TlNiGaF6 (P312)

The starting structure is a calculated one from the Alexandria database (agm005071338).

HSE06: hybrid DFT (our DFT code), gave the structure
r2SCAN: meta-GGA DFT (our DFT code), relaxed for itself
PET-OMat-S: machine-learned potential, relaxed for itself

Computing times, on virtual CPUs of a shared AMD EPYC server
Method | k-points | One run
HSE06 (our DFT code) | 5×5×4 | 75 s on 4 CPUs
r2SCAN (our DFT code) | 5×5×4 | 59 s on 1 CPU
r2SCAN+rVV10 (our DFT code) | 5×5×4 | 35 s on 1 CPU
HISS (our DFT code) | 3×3×2 | 68 s on 1 CPU
PET-OMat-S | n/a | under 1 s on 1 CPU
PBEsol+DMFT (w2dynamics) | 8×8×6 | not given
One run is the wall time to compute the 9-atom cell from scratch, at fixed geometry with those k-points, plus any analysis of its bands, orbitals and charges, which differs between methods. DMFT's k-points and times are for primitive cells, which can have fewer atoms, and one run covers its bands and all the iterations of its loop.

Spin-orbit coupling is left out of the properties listed below, though the crystal holds Tl. Bulk TlNiGaF6 was computed with parallel spins. At its relaxed geometry under PBEsol, the lower of two antiparallel starts ends within 15 meV per magnetic atom, so the true order is left open.

The crystal is trigonal (P312). Its primitive cell in fractional coordinates:
a, b, c = 5.261, 5.261, 6.181 Å; α, β, γ = 90°, 90°, 120°
F 0.3862 0.0161 0.6721
F 0.9839 0.3701 0.6721
F 0.6299 0.6138 0.6721
F 0.9839 0.6138 0.3279
F 0.6299 0.0161 0.3279
F 0.3862 0.3701 0.3279
Ni 0.3333 0.6667 0.5
Ga 0.6667 0.3333 0.5
Tl 0 0 0

Property | HSE06 | r2SCAN | PET-OMat-S
Band gap (eV) | 5.96 | 3.39 | n/a
Formation energy (eV/atom) | −2.509 | −2.488 | n/a
Spin moment per atom (μB) | 0.22 | 0.22 | n/a
Volume per atom (Å³) | 16.46 | 15.92 | 16.71
Bulk modulus (GPa) | n/a | n/a | 39
Harmonic-mean electron mass (m_e) | n/a | 3.912 | n/a

Local-orbital LDA in the program CP2K disagrees on the band gap, giving 1.22 eV. SOGGA typically makes a semiconductor's gap 1.2 eV too narrow. SOGGA in the program VASP disagrees on the band gap, giving 1.51 eV. Dynamical mean-field theory (PBEsol+DMFT in w2dynamics; U = 8.9 eV and J = 0.93 eV on Ni d; a static U of 12 eV on F p) describes the paramagnet at 600 K. Such results depend on U and J, and a gap is typically 0.6 eV off. The paramagnet is an insulator, whose states are 0% Ni d just below the gap and 59% just above. It has a gap of about 5.6 eV and unscreened d moments of up to 1.9 μB.

At 0 K, PBEsol in our DFT code finds no imaginary vibration at the zone centre.